Computed properties of Cd3MnS2Se2 (R-3m)

This crystal was derived from Cd3ZnS2Se2 (R-3m; itself made from CdS by substitution) by replacing Zn by Mn.

VASP relaxed the cell in PBEsol, with PBE PAW potentials (S, Mn_pv, Se, Cd), a 500 eV cutoff, Gaussian smearing of 0.1 eV. That geometry also served for r2SCAN (VASP). A copy was also relaxed with the machine-learned potential MACE-MPA-0.

Computing times, on virtual CPUs of a shared Intel Xeon server
Method | k-points | One run
PBEsol (VASP) | 11×11×11 | 4.5 min on 12 CPUs
r2SCAN (VASP) | 11×11×11 | 12 min on 16 CPUs
HSE06 (VASP) | 6×6×6 | 3.1 h on 16 CPUs
MACE-MPA-0 | n/a | under 1 s on 1 CPU
One run is the wall time to compute the 8-atom cell from scratch, at fixed geometry with those k-points, plus any analysis of its bands, orbitals and charges, which differs between methods.

In a related crystal, the density of states at E_F still moved on a denser k-mesh. The formation energy's elemental references include antiferromagnetic fcc Mn and the S8 molecule. The density of states is a broadened average over interpolated bands, and can be 20% or more from the value at the Fermi level itself. The spins were started parallel, and another order may lie lower.

The crystal is trigonal, R-3m (No. 166, hexagonal axes), with a = 3.838 Å, c = 38.032 Å. Its sites are S 6c (0, 0, 0.3745); Mn 3b (0, 0, 1/2); Se 6c (0, 0, 0.1280); Cd 3a (0, 0, 0), 6c (0, 0, 0.2519).

Formation energy (eV/atom): PBEsol gives −0.448, MACE-MPA-0 gives −0.485
Spin moment per atom (μB): PBEsol gives 0.61, r2SCAN gives 0.62
Volume per atom (Å³): PBEsol gives 20.22, MACE-MPA-0 gives 21.47
Bulk modulus (GPa): MACE-MPA-0 gives 67
Density of states at E_F (states/eV per atom): PBEsol gives 0.20, r2SCAN gives 0.09

It has no band gap in PBEsol, and the states at the Fermi level are mainly Se p and Mn d.

At 0 K, MACE-MPA-0 finds no imaginary vibration in a supercell of 32 atoms.